Magnetic moments of Ca3MnAg5 (R-3)

The starting structure is that of Y3MnAu5 (R-3), with Au replaced by Ag, and Y replaced by Ca.

Method
VASP relaxed the atoms and the lattice in PBE, with PBE PAW potentials (Ca_pv, Mn_pv, Ag), a 520 eV cutoff, Gaussian smearing of 0.1 eV and 4×4×4 k-points along the computed cell's own vectors. The spins are collinear and spin–orbit coupling is left out, so no moment has an orbital part. An atom's moment is the part within a sphere round it, so the atoms' moments needn't add up to the cell's. In a test, such moments on V to Ni lay typically 0.2 to 0.4 μB from measured ordered moments. In a test, a search of spin orders like the one below ended with antiparallel spins for three in four known antiferromagnets, and with parallel ones for seven in eight ferromagnets.

Computing times, on virtual CPUs of a shared server
Method | k-points | Work | Runs | Total CPU time
PBE (VASP) | 4×4×4 | 1 cell of 18 atoms, relaxed | 5 | 3.2 h
A total includes any relaxation, mostly from another method's geometry, and further runs for band edges, spin states, other properties or references, whose cells and meshes can differ.

The PBE formation energy is against the pure elements, each relaxed by the same method, and has no fitted corrections. In a test on known compounds, such values lay typically 0.05 eV per atom from measured enthalpies, and over 0.18 in one case of ten. It doesn't show whether the crystal is stable against other compounds.

Structure
The crystal is trigonal (R-3). Its 18-atom cell in fractional coordinates:
a, b, c = 8.13, 8.13, 8.13 Å; α, β, γ = 64.02°, 64.02°, 64.02°
Ca 0.8796 0.187 0.6235
Ca 0.6235 0.8796 0.187
Ca 0.187 0.6235 0.8796
Ca 0.1204 0.813 0.3765
Ca 0.3765 0.1204 0.813
Ca 0.813 0.3765 0.1204
Mn 0.6486 0.6486 0.6486
Mn 0.3514 0.3514 0.3514
Ag 0 0 0
Ag 0.5 0.5 0.5
Ag 0.7905 0.7905 0.7905
Ag 0.2095 0.2095 0.2095
Ag 0.9613 0.5562 0.3219
Ag 0.3219 0.9613 0.5562
Ag 0.5562 0.3219 0.9613
Ag 0.0387 0.4438 0.6782
Ag 0.6782 0.0387 0.4438
Ag 0.4438 0.6782 0.0387

Spin moments in μB, in the same order of atoms:
PBE: 0.00 0.00 0.00 0.00 0.00 0.00 4.01 −4.01 0.00 0.00 0.01 −0.01 0.00 0.00 0.00 0.00 0.00 0.00

Results
Net spin moment of the 18-atom cell: PBE gives 0.00 μB
Formation energy: PBE gives −0.157 eV/atom
Volume: PBE gives 22.98 Å³ per atom

In PBE the state given has antiparallel spins that cancel, and no gap or one of under 0.1 eV. Its spins started with sizes of 4 μB on Mn. The crystal was first relaxed from a start with parallel spins, and one other pattern of signs was then tried at that geometry. That lay 13 meV per atom of Mn below the first state, so it was relaxed in its turn and is the one given. The first had parallel spins, with a net moment of 8.25 μB for this cell. An order that wasn't tried may lie lower. The relaxation kept the symmetry of the atoms and their starting spins. Any distortions of under 0.02 Å were then averaged out.